Relaxed structures: AlCu

The outermost plane of Cu on both faces of a (10-10) film of AlCu was replaced by Ni, Ru or Ag. The film has 18 atoms in its cell. They relaxed, at the in-plane lattice that an earlier step gave it.

A (10-10) film of AlCu, about 7 Å thick ({211} on the underlying cubic axes), relaxed in PBEsol (VASP):
18
Lattice="2.7428 0 0 0 12.1901 0 0 0 19.3499" pbc="T T F"
Cu 1.371 9.034 6.56
Al 1.371 6.621 7.082
Al 0 10.945 7.212
Al 1.371 2.514 7.392
Cu 0 4.585 7.505
Cu 0 8.361 8.521
Cu 1.371 0.289 8.619
Al 0 6.115 9.562
Cu 1.371 4.063 9.675
Al 1.371 10.158 9.675
Al 0 2.012 9.788
Cu 1.371 7.838 10.731
Cu 0 11.955 10.829
Cu 0 3.541 11.845
Al 1.371 5.612 11.958
Al 0 9.371 12.138
Al 1.371 1.505 12.268
Cu 1.371 11.283 12.79

A (10-10) film of AlCu, about 7 Å thick ({211} on the underlying cubic axes), with Ni for the outermost Cu, relaxed in PBEsol (VASP):
18
Lattice="2.7428 0 0 0 12.1901 0 0 0 19.19" pbc="T T F"
Ni 1.371 9.188 7.028
Al 0 11.062 7.004
Al 1.371 6.812 7.131
Al 1.371 2.693 7.186
Cu 0 4.745 7.441
Cu 1.371 0.41 8.329
Cu 0 8.28 8.789
Al 0 2.075 9.544
Cu 1.371 4.063 9.595
Al 0 6.051 9.646
Al 1.371 10.158 9.595
Cu 0 12.037 10.401
Cu 1.371 7.717 10.86
Cu 0 3.381 11.749
Al 1.371 5.434 12.003
Al 1.371 1.315 12.059
Al 0 9.255 12.186
Ni 1.371 11.129 12.162

A (10-10) film of AlCu, about 7 Å thick ({211} on the underlying cubic axes), with Ru for the outermost Cu, relaxed in PBEsol (VASP):
18
Lattice="2.7428 0 0 0 12.1901 0 0 0 19.19" pbc="T T F"
Al 0 11.441 6.358
Al 1.371 2.891 7.093
Al 1.371 7.053 7.121
Ru 1.371 9.582 7.198
Cu 0 4.97 7.51
Cu 1.371 0.349 8.135
Cu 0 8.223 8.933
Al 0 2.075 9.352
Cu 1.371 4.063 9.595
Al 1.371 10.158 9.595
Al 0 6.051 9.838
Cu 0 12.094 10.257
Cu 1.371 7.777 11.055
Cu 0 3.157 11.68
Ru 1.371 10.734 11.992
Al 1.371 1.074 12.069
Al 1.371 5.235 12.097
Al 0 8.876 12.832

A (10-10) film of AlCu, about 7 Å thick ({211} on the underlying cubic axes), with Ag for the outermost Cu, relaxed in PBEsol (VASP):
18
Lattice="2.7428 0 0 0 12.1901 0 0 0 19.19" pbc="T T F"
Ag 1.371 9.015 6.1
Al 1.371 6.576 6.956
Al 0 10.969 7.164
Al 1.371 2.478 7.346
Cu 0 4.545 7.411
Cu 0 8.379 8.384
Cu 1.371 0.286 8.593
Al 0 6.122 9.428
Cu 1.371 4.063 9.595
Al 1.371 10.158 9.595
Al 0 2.005 9.762
Cu 1.371 7.84 10.597
Cu 0 11.938 10.805
Cu 0 3.582 11.778
Al 1.371 5.649 11.844
Al 0 9.348 12.026
Al 1.371 1.551 12.234
Ag 1.371 11.301 13.09
